Computed properties of TaPb2CGe2 (I-4m2)

TaPb2CGe2 was modelled from SnSi2CGe2 (I-4m2; itself made from SiGe by substitution) by replacing Si by Pb, then replacing Sn by Ta.

Method
The geometry is from PBEsol (420 eV cutoff) under symmetry constraints. Values from the hybrid HSE06, the machine-learned potential SevenNet-0 and r2SCAN follow a separate relaxation.

Computing times, on virtual CPUs of a shared AMD EPYC server
Method | k-points | One run
PBEsol | 9×9×9 | 48 s on 1 CPU
r2SCAN | 9×9×9 | 53 s on 1 CPU
HSE06 | 7×7×7 | 62 s on 6 CPUs
SevenNet-0 | n/a | under 1 s on 1 CPU
One run is the wall time to compute the 6-atom cell from scratch, at fixed geometry with those k-points, plus any analysis of its bands, orbitals and charges, which differs between methods.

The cell's proportions changed by 55% as it relaxed. A machine-learned potential finds that this structure, once disturbed, distorts and gains at least 276 meV per atom. The formation energy's elemental references include diamond-cubic C. HSE06 tends to make a metal's bands too wide and its moments too large, so a GGA is often nearer to measurement. The density of states is a broadened average over interpolated bands, and can be 20% or more from the value at the Fermi level itself.

Structure
{"space_group": "I-4m2 (No. 119)", "abc_angstrom": [3.408, 3.408, 22.964], "angles": [90, 90, 90], "sites": [["C", "2d", 0.5, 0, 0.25], ["Pb", "4e", 0, 0, 0.1865], ["Ge", "4f", 0, 0.5, 0.0844], ["Ta", "2b", 0, 0, 0.5]]}

Stability
At 0 K, PBEsol finds it unstable, with imaginary vibration at the zone centre (down to 50i cm⁻¹). In PBEsol it is unstable against its elements.

Properties
Formation energy (eV/atom): PBEsol gives 0.987, HSE06 gives 1.055, SevenNet-0 gives 0.892, r2SCAN gives 0.976
Volume per atom (Å³): PBEsol gives 22.23, HSE06 gives 22.73, SevenNet-0 gives 24.40, r2SCAN gives 23.01
Density of states at E_F (states/eV per atom): PBEsol gives 0.50, HSE06 gives 0.38, r2SCAN gives 0.48
Highest phonon at Γ (cm⁻¹): PBEsol gives 515, HSE06 gives 519, SevenNet-0 gives 454, r2SCAN gives 500

It has no band gap in PBEsol, and the states at the Fermi level are mainly Ta d and Ge p. It has none in HSE06 either.